Relaxed structures: HgMg3Se4

In HgMg3Se4, a fraction x of the Se atoms was replaced by Te. Every composition used one cell of 8 atoms with 4 of these sites, and the atoms and the lattice relaxed.

HgMg3Se4 (P-43m), relaxed in MS0 (VASP):
{"group": "P-43m", "cell": {"a": 5.999}, "sites": [["Hg", "1a", 0, 0, 0], ["Mg", "3c", 0, 0.5, 0.5], ["Se", "4e", 0.2568, 0.2568, 0.2568]]}

HgMg3Se4 (P-43m), relaxed in LAK (VASP):
{"group": "P-43m", "cell": {"a": 6.049}, "sites": [["Hg", "1a", 0, 0, 0], ["Mg", "3c", 0, 0.5, 0.5], ["Se", "4e", 0.2601, 0.2601, 0.2601]]}

HgMg3TeSe3 (R3m), relaxed in r2SCAN (our DFT code):
{"group": "R3m", "cell": {"a": 8.675, "c": 10.578}, "sites": [["Hg", "3a", 0, 0, 0.9985], ["Mg", "9b", 0.1756, 0.3512, 0.3349], ["Se", "9b", 0.0076, 0.5038, 0.2457], ["Te", "3a", 0, 0, 0.2594]]}

HgMg3TeSe3 (R3m), relaxed in MS0 (VASP):
{"group": "R3m", "cell": {"a": 8.673, "c": 10.564}, "sites": [["Hg", "3a", 0, 0, 0.9999], ["Mg", "9b", 0.1756, 0.3512, 0.3348], ["Se", "9b", 0.0065, 0.5032, 0.2459], ["Te", "3a", 0, 0, 0.258]]}

HgMg3TeSe3 (R3m), relaxed in LAK (VASP):
{"group": "R3m", "cell": {"a": 8.759, "c": 10.657}, "sites": [["Hg", "3a", 0, 0, 0.003], ["Mg", "9b", 0.1765, 0.3531, 0.334], ["Se", "9b", 0.0106, 0.5053, 0.2441], ["Te", "3a", 0, 0, 0.2629]]}

HgMg3Te2Se2 (Cmm2), relaxed in r2SCAN (our DFT code):
{"group": "Cmm2", "cell": {"a": 8.844, "b": 8.853, "c": 6.226}, "sites": [["Hg", "2a", 0, 0, 0.9951], ["Mg", "2b", 0, 0.5, 0.0383], ["Mg", "4c", 0.25, 0.25, 0.4774], ["Se", "4e", 0, 0.2521, 0.2588], ["Te", "4d", 0.2381, 0.5, 0.747]]}

HgMg3Te2Se2 (Cmm2), relaxed in MS0 (VASP):
{"group": "Cmm2", "cell": {"a": 8.823, "b": 8.855, "c": 6.224}, "sites": [["Hg", "2a", 0, 0, 0.991], ["Mg", "2b", 0, 0.5, 0.0394], ["Mg", "4c", 0.25, 0.25, 0.478], ["Se", "4e", 0, 0.2511, 0.2579], ["Te", "4d", 0.2393, 0.5, 0.7488]]}

HgMg3Te2Se2 (Cmm2), relaxed in LAK (VASP):
{"group": "Cmm2", "cell": {"a": 8.919, "b": 8.962, "c": 6.289}, "sites": [["Hg", "2a", 0, 0, 0.9824], ["Mg", "2b", 0, 0.5, 0.0456], ["Mg", "4c", 0.25, 0.25, 0.4774], ["Se", "4e", 0, 0.2542, 0.2626], ["Te", "4d", 0.2339, 0.5, 0.7461]]}

HgMg3Te3Se (R3m), relaxed in r2SCAN (our DFT code):
{"group": "R3m", "cell": {"a": 9.016, "c": 11.002}, "sites": [["Hg", "3a", 0, 0, 0.9874], ["Mg", "9b", 0.0243, 0.5122, 0.0003], ["Se", "3a", 0, 0, 0.25], ["Te", "9b", 0.0134, 0.5067, 0.2539]]}

HgMg3Te3Se (R3m), relaxed in MS0 (VASP):
{"group": "R3m", "cell": {"a": 8.995, "c": 11.029}, "sites": [["Hg", "3a", 0, 0, 0.0169], ["Mg", "9b", 0.1792, 0.3584, 0.3322], ["Se", "3a", 0, 0, 0.7505], ["Te", "9b", 0.1724, 0.3448, 0.0787]]}

HgMg3Te3Se (R3m), relaxed in LAK (VASP):
{"group": "R3m", "cell": {"a": 9.101, "c": 11.192}, "sites": [["Hg", "3a", 0, 0, 0.0264], ["Mg", "9b", 0.1808, 0.3616, 0.3306], ["Se", "3a", 0, 0, 0.7461], ["Te", "9b", 0.1757, 0.3514, 0.0786]]}

HgMg3Te4 (P-43m), relaxed in MS0 (VASP):
{"group": "P-43m", "cell": {"a": 6.481}, "sites": [["Hg", "1a", 0, 0, 0], ["Mg", "3c", 0, 0.5, 0.5], ["Te", "4e", 0.2516, 0.2516, 0.2516]]}

HgMg3Te4 (P-43m), relaxed in LAK (VASP):
{"group": "P-43m", "cell": {"a": 6.567}, "sites": [["Hg", "1a", 0, 0, 0], ["Mg", "3c", 0, 0.5, 0.5], ["Te", "4e", 0.2559, 0.2559, 0.2559]]}
